SnPbCd2SeTe3 (Pm)

SnPbCd2SeTe3 was built from Pb2Cd2SeTe3 (Pm; itself made from PbTe by substitution) by replacing 50% of the Pb by Sn in an ordered pattern.

Method
Our DFT code relaxed the cell in r2SCAN, with our DFT code's soft PAW datasets, plane waves to 500 eV, Gaussian smearing of 0.02 eV. That geometry also served for the hybrid HSE06 (VASP). A copy was also relaxed with PBEsol (our DFT code).

Computing times, on virtual CPUs of a shared Intel Xeon server
Method | k-points | One run
r2SCAN (our DFT code) | 4×6×4 | 4.1 min on 1 CPU
PBEsol (our DFT code) | 4×6×4 | 2.6 min on 1 CPU
MS0 (VASP) | 4×6×4 | not given
r2SCAN+rVV10 (our DFT code) | 4×6×4 | 2.8 min on 1 CPU
HSE06 (VASP) | 2×4×2 | not given
DD-r2SCANH (our DFT code) | 2×4×2 | 2.1 min on 2 CPUs
One run is the wall time to compute the 8-atom cell from scratch, at fixed geometry with those k-points, plus any analysis of its bands, orbitals and charges, which differs between methods. One run of DD-r2SCANH (our DFT code) leaves out the run for its permittivity.

Spin-orbit coupling is left out of the properties listed below, though the crystal holds Pb and Te.

Properties
Property | Method and value
Band gap (eV) | r2SCAN gives 0.93, HSE06 gives 1.16, PBEsol gives 0.52
Formation energy (eV/atom) | r2SCAN gives −0.453, PBEsol gives −0.315
Volume per atom (Å³) | r2SCAN gives 34.44, PBEsol gives 32.97
Bulk modulus (GPa) | PBEsol gives 35
Harmonic-mean electron mass (m_e) | r2SCAN gives 0.153, PBEsol gives 0.112
Harmonic-mean hole mass (m_e) | r2SCAN gives 0.66, PBEsol gives 0.66

In r2SCAN the gap is indirect.

Stability
At 0 K, r2SCAN finds no imaginary vibration at the zone centre, though the machine-learned potential SevenNet-0 finds almost no stiffness against one strain. Its r2SCAN energy of mixing from Pb2Cd2SeTe3 and Sn2Cd2SeTe3 in the Pm structure is −4 meV/atom.

Structure
The crystal is monoclinic (Pm). Its primitive cell in POSCAR format:
SnPbCd2SeTe3
1.0
7.5922 0 1.2162
0 4.4371 0
1.2065 0 8.3712
Se Cd Te Sn Pb
1 2 3 1 1
Direct
0.9838 0.5 0.6947
0.8619 0 0.5854
0.3437 0.5 0.5572
0.9645 0 0.2262
0.4724 0 0.7011
0.4724 0.5 0.2052
0.7082 0 0.0268
0.1929 0.5 0.0033

Sn has 3 Te at 2.95 to 2.98 Å.